Crystal record: Mg3ZrAu4 (Im-3m)

This crystal was modelled from Mg3ZrIr4 (Im-3m) by replacing Ir by Au.

How was it computed?
Our DFT code relaxed the cell in r2SCAN, with our DFT code's soft PAW datasets, plane waves to 500 eV, Gaussian smearing of 0.1 eV. That geometry also served for the hybrid HSE06 (our DFT code) and the hybrid HISS+SOC (our DFT code). A copy was also relaxed with PBEsol (our DFT code).

Computing times, on virtual CPUs of a shared Intel Xeon server
Method | k-points | One run
r2SCAN (our DFT code) | 9×9×9 | 78 s on 1 CPU
r2SCAN (GPAW) | 9×9×9 | not given
PBEsol (our DFT code) | 9×9×9 | 52 s on 1 CPU
MS-PBEl (VASP) | 9×9×9 | not given
rSCAN (VASP) | 9×9×9 | not given
HISS+SOC (our DFT code) | 7×7×7 | 4.8 min on 16 CPUs
HSE06 (our DFT code) | 7×7×7 | 76 s on 8 CPUs
One run is the wall time to compute the 8-atom cell from scratch, at fixed geometry with those k-points, plus any analysis of its bands, orbitals and charges, which differs between methods.

HSE06 tends to make a metal's bands too wide and its moments too large, so a GGA is often nearer to measurement. HISS+SOC tends to make a metal's bands too wide and its moments too large, so a GGA is often nearer to measurement. HISS is a doubly range-separated hybrid on PBE, with exact exchange only at middle range. The density of states is a broadened average over interpolated bands, and can be 20% or more from the value at the Fermi level itself.

Where are the atoms?
The crystal is cubic (Im-3m). Its primitive cell in POSCAR format:
Mg3ZrAu4
1.0
-3.321 3.321 3.321
3.321 -3.321 3.321
3.321 3.321 -3.321
Mg Zr Au
3 1 4
Direct
0 0.5 0.5
0.5 0 0.5
0.5 0.5 0
0 0 0
0.5 0.5 0.5
0.5 0 0
0 0 0.5
0 0.5 0

What does the calculation predict?
Property | Method and value
Formation energy (eV/atom) | r2SCAN gives −0.547, PBEsol gives −0.535
Volume per atom (Å³) | r2SCAN gives 18.31, PBEsol gives 18.01
Bulk modulus (GPa) | PBEsol gives 108
Density of states at E_F (states/eV per atom) | r2SCAN gives 0.56, HSE06 gives 0.50, PBEsol gives 0.60, HISS+SOC gives 0.46
Shear modulus (GPa) | PBEsol gives 38
Debye temperature from elasticity (K) | PBEsol gives 238
Highest phonon at Γ (cm⁻¹) | PBEsol gives 249

It has no band gap in r2SCAN. It has none in HISS+SOC or HSE06 either.

What is known of its stability?
At 0 K, PBEsol finds an imaginary vibration in a supercell of 64 atoms, which may only come from too few k-points.